Computed properties of Zr4NiPd (P4/mmm)

Zr4NiPd was modelled from Ti4CoPd (P4/mmm) by replacing Ti by Zr, then replacing Co by Ni.

The geometry is from r2SCAN (our DFT code, 500 eV cutoff) under symmetry constraints. Single-point runs followed with rev-vdW-DF2 (VASP). Values from PBEsol (our DFT code) and the machine-learned potential SevenNet-l3i5 follow a separate relaxation.

Computing times, on virtual CPUs of a shared Intel Xeon server
Method | k-points | One run
r2SCAN (our DFT code) | 12×12×4 | 2.4 min on 1 CPU
PBEsol (our DFT code) | 12×12×4 | 2.1 min on 1 CPU
rev-vdW-DF2 (VASP) | 12×12×4 | not given
r2SCAN+rVV10 (our DFT code) | 12×12×4 | 79 s on 1 CPU
TM (VASP) | 12×12×4 | not given
SevenNet-l3i5 | n/a | 4 s on 1 CPU
PBEsol+DMFT (w2dynamics) | 12×12×4 | not given
One run is the wall time to compute the 6-atom cell from scratch, at fixed geometry with those k-points, plus any analysis of its bands, orbitals and charges, which differs between methods. DMFT's k-points and times are for primitive cells, which can have fewer atoms, and one run covers its bands and all the iterations of its loop.

The properties listed below are for a state with no moment on Ni. The density of states is a broadened average over interpolated bands, and can be 20% or more from the value at the Fermi level itself.

{"space_group": "P4/mmm (No. 123)", "abc_angstrom": [3.274, 3.274, 10.785], "angles": [90, 90, 90], "sites": [["Zr", "2g", 0, 0, 0.3387], ["Zr", "2h", 0.5, 0.5, 0.1462], ["Ni", "1a", 0, 0, 0], ["Pd", "1d", 0.5, 0.5, 0.5]]}

Property | Method and value
Formation energy (eV/atom) | r2SCAN gives −0.369, PBEsol gives −0.380, SevenNet-l3i5 gives −0.357
Volume per atom (Å³) | r2SCAN gives 19.27, PBEsol gives 18.68, SevenNet-l3i5 gives 19.44
Bulk modulus (GPa) | PBEsol gives 133, SevenNet-l3i5 gives 127
Density of states at E_F (states/eV per atom) | r2SCAN gives 0.77, PBEsol gives 0.81, rev-vdW-DF2 gives 0.85
Shear modulus (GPa) | PBEsol gives 47, SevenNet-l3i5 gives 27
Debye temperature from elasticity (K) | PBEsol gives 309, SevenNet-l3i5 gives 236
Highest phonon at Γ (cm⁻¹) | r2SCAN gives 231, PBEsol gives 229, SevenNet-l3i5 gives 190

It has no band gap in r2SCAN. Dynamical mean-field theory (PBEsol+DMFT in w2dynamics; U = 8.5 eV and J = 0.93 eV on Ni d; U = 5.1 eV and J = 0.7 eV on Pd d) describes the paramagnet at 600 K. Such results depend on U and J. The paramagnet is a Fermi liquid. It has a mass enhancement of 1.1 and no large unscreened d moment.

At 0 K, r2SCAN finds no imaginary vibration at the zone centre.